Relaxed structures: Ca5Au4Mg

In Ca5Au4Mg, every Mg atom was replaced by Ga or Cd. Each began in the structure of Ca5Au4Mg, and the atoms and the lattice relaxed within its symmetry.

Ca5Au4Ga (P4/mmm), relaxed in PBEsol (VASP):
{"group": "P4/mmm", "cell": {"a": 3.598, "c": 17.721}, "sites": [["Au", "2h", 0.5, 0.5, 0.0995], ["Au", "2h", 0.5, 0.5, 0.2994], ["Ca", "1a", 0, 0, 0], ["Ca", "2g", 0, 0, 0.1985], ["Ca", "2g", 0, 0, 0.3972], ["Ga", "1d", 0.5, 0.5, 0.5]]}

Ca5Au4Cd (P4/mmm), relaxed in PBEsol (VASP):
{"group": "P4/mmm", "cell": {"a": 3.617, "c": 17.977}, "sites": [["Au", "2h", 0.5, 0.5, 0.0976], ["Au", "2h", 0.5, 0.5, 0.2936], ["Ca", "1a", 0, 0, 0], ["Ca", "2g", 0, 0, 0.1943], ["Ca", "2g", 0, 0, 0.3884], ["Cd", "1d", 0.5, 0.5, 0.5]]}

Ca5Au4Ga (P4/mmm), held on the lattice of Ca5Au4Mg, relaxed in r2SCAN (VASP):
{"group": "P4/mmm", "cell": {"a": 3.649, "c": 18.793}, "sites": [["Au", "2h", 0.5, 0.5, 0.0985], ["Au", "2h", 0.5, 0.5, 0.2966], ["Ca", "1a", 0, 0, 0], ["Ca", "2g", 0, 0, 0.1972], ["Ca", "2g", 0, 0, 0.3955], ["Ga", "1d", 0.5, 0.5, 0.5]]}

Ca5Au4Ga (P4/mmm), held on the lattice of Ca5Au4Mg, relaxed in PBEsol (VASP):
{"group": "P4/mmm", "cell": {"a": 3.615, "c": 18.538}, "sites": [["Au", "2h", 0.5, 0.5, 0.0986], ["Au", "2h", 0.5, 0.5, 0.297], ["Ca", "1a", 0, 0, 0], ["Ca", "2g", 0, 0, 0.1971], ["Ca", "2g", 0, 0, 0.3948], ["Ga", "1d", 0.5, 0.5, 0.5]]}
